Crystal record: CrPSiO (Pmc21)

CrPSiO was built from MnPSiO (Pmc21) by replacing Mn by Cr.

Structure relaxed by PBEsol in the program VASP. Also run on that structure: the hybrid HSE06 (VASP) and vdW-DF2 (VASP). Relaxed separately: the machine-learned potential PET-OMat-S.

Computing times, on virtual CPUs of a shared AMD EPYC server
Method | k-points | One run
PBEsol (VASP) | 11×5×9 | not given
vdW-DF2 (VASP) | 11×5×9 | not given
HSE06 (VASP) | 6×3×5 | not given
PET-OMat-S | n/a | under 1 s on 1 CPU
PBEsol+DMFT (w2dynamics) | 10×8×4 | 6.3 min on 8 CPUs
One run is the wall time to compute the 8-atom cell from scratch, at fixed geometry with those k-points, plus any analysis of its bands, orbitals and charges, which differs between methods. DMFT's k-points and times are for primitive cells, which can have fewer atoms, and one run covers its bands and all the iterations of its loop.

The formation energy's elemental references include orthorhombic P. vdW-DF2 is the second nonlocal van der Waals functional, made for molecules. The density of states is a broadened average over interpolated bands, and can be 20% or more from the value at the Fermi level itself. Bulk CrPSiO was computed with parallel spins. At its relaxed geometry under PBEsol, one antiparallel start ends about 355 meV per magnetic atom lower, so the moment, gap and stability given are not the ground state's.

The crystal is orthorhombic (Pmc21). Its primitive cell in extended XYZ format, in Å:
8
Lattice="3.4774 0 0 0 7.9068 0 0 0 4.6985" pbc="T T T"
O 1.739 3.478 4.303
O 1.739 4.429 1.954
Si 1.739 2.963 2.732
Si 1.739 4.943 0.382
P 0 1.613 2.347
P 0 6.294 4.696
Cr 0 0.832 0.016
Cr 0 7.075 2.365

Property | Method and value
Formation energy (eV/atom) | PBEsol gives −0.694
Spin moment per atom (μB) | PBEsol gives 1.09, HSE06 gives 1.22, vdW-DF2 gives 1.01
Volume per atom (Å³) | PBEsol gives 16.15, PET-OMat-S gives 17.89
Density of states at E_F (states/eV per atom) | PBEsol gives 0.45, vdW-DF2 gives 0.58

It has no band gap in PBEsol, and the states at the Fermi level are mainly Cr d. Dynamical mean-field theory (PBEsol+DMFT in w2dynamics; U = 5.7 eV and J = 0.7 eV on Cr d; a static U of 8 eV on O p and 2 eV on P p) describes the paramagnet at 600 K. Such results depend on U and J, and a gap is typically 0.6 eV off. The paramagnet is an insulator, whose states are 40% Cr d just below the gap and 9% just above. It has a gap of about 0.7 eV and unscreened d moments of up to 4.7 μB.

At 0 K, PET-OMat-S finds it unstable, with imaginary vibration at the zone centre (down to 65i cm⁻¹).